Relaxed structures: Sn2SiGeO8

In Sn2SiGeO8, a fraction x of the Sn atoms was replaced by Hf. Every composition used one cell of 24 atoms with 4 of these sites, and the atoms and the lattice relaxed.

HfSnSiGeO8 (Imm2), relaxed in PBE (GPAW):
{"group": "Imm2", "cell": {"a": 6.484, "b": 6.598, "c": 6.056}, "sites": [["Ge", "2a", 0, 0, 0.4972], ["Hf", "2b", 0, 0.5, 0.2528], ["O", "4c", 0.2118, 0.5, 0.9998], ["O", "4c", 0.2176, 0.5, 0.5003], ["O", "4d", 0, 0.1802, 0.7621], ["O", "4d", 0, 0.1811, 0.2354], ["Si", "2a", 0, 0, 0.0047], ["Sn", "2b", 0, 0.5, 0.75]]}

Hf2SiGeO8 (Immm), relaxed in PBE (GPAW):
{"group": "Immm", "cell": {"a": 6.064, "b": 6.506, "c": 6.641}, "sites": [["Ge", "2b", 0, 0.5, 0.5], ["Hf", "4f", 0.2488, 0.5, 0], ["O", "4g", 0, 0.283, 0], ["O", "4h", 0, 0.2122, 0.5], ["O", "8m", 0.2354, 0, 0.1809], ["Si", "2a", 0, 0, 0]]}
